Relaxed structures: Co4GeSi3

A uniaxial stress strained Co4GeSi3 along [11-20]. Positive strain is tensile. Indices refer to the conventional cell of the ordered crystal (R3). On the cubic axes of the simpler crystal in which Si and Ge aren't told apart, [11-20] is of the type <110>. The atoms and the rest of the lattice relaxed, so that the only stress is the imposed one.

Co4GeSi3 (R3), -1% uniaxial strain along [11-20], relaxed in PBE (GPAW):
8
Lattice="3.1358 1.8328 -2.612 -0.0002 -3.6698 -2.6152 -3.1365 1.833 -2.6128" pbc="T T T"
Co 0 -0.006 -6.684
Si 0.979 -1.235 -4.812
Si -1.549 -0.244 -4.814
Si 0.566 1.477 -4.81
Co -0.685 -1.434 -3.008
Co 1.567 0.111 -3.007
Co -0.882 1.315 -3.001
Ge -0.001 0 -1.224

Co4GeSi3 (R3), +1% uniaxial strain along [11-20], relaxed in PBE (GPAW):
8
Lattice="3.1996 1.8251 -2.6002 0.0002 -3.6463 -2.5971 -3.1994 1.8253 -2.5998" pbc="T T T"
Co -0.001 0.006 -6.648
Si 1.002 -1.23 -4.786
Si -1.578 -0.239 -4.784
Si 0.578 1.472 -4.788
Co -0.706 -1.424 -2.984
Co 1.603 0.114 -2.985
Co -0.898 1.318 -2.991
Ge 0.001 0 -1.221

Co4GeSi3 (R3), +2% uniaxial strain along [11-20], relaxed in PBE (GPAW):
8
Lattice="3.2311 1.8214 -2.5945 0.0005 -3.635 -2.5884 -3.2312 1.822 -2.5942" pbc="T T T"
Co -0.002 0.012 -6.632
Si 1.013 -1.227 -4.774
Si -1.592 -0.237 -4.77
Si 0.583 1.47 -4.777
Co -0.718 -1.42 -2.973
Co 1.621 0.115 -2.976
Co -0.905 1.32 -2.986
Ge 0.002 0.001 -1.22

Co4GeSi3 (R3), +2% uniaxial strain along [11-20], other dimensions held, relaxed in PBE (GPAW):
8
Lattice="3.2312 1.8289 -2.606 0 -3.6579 -2.606 -3.2312 1.8289 -2.606" pbc="T T T"
Co -0.002 0.004 -6.671
Si 1.013 -1.236 -4.8
Si -1.592 -0.245 -4.796
Si 0.581 1.473 -4.8
Co -0.722 -1.427 -2.989
Co 1.62 0.106 -2.99
Co -0.9 1.326 -2.998
Ge 0.001 0 -1.227
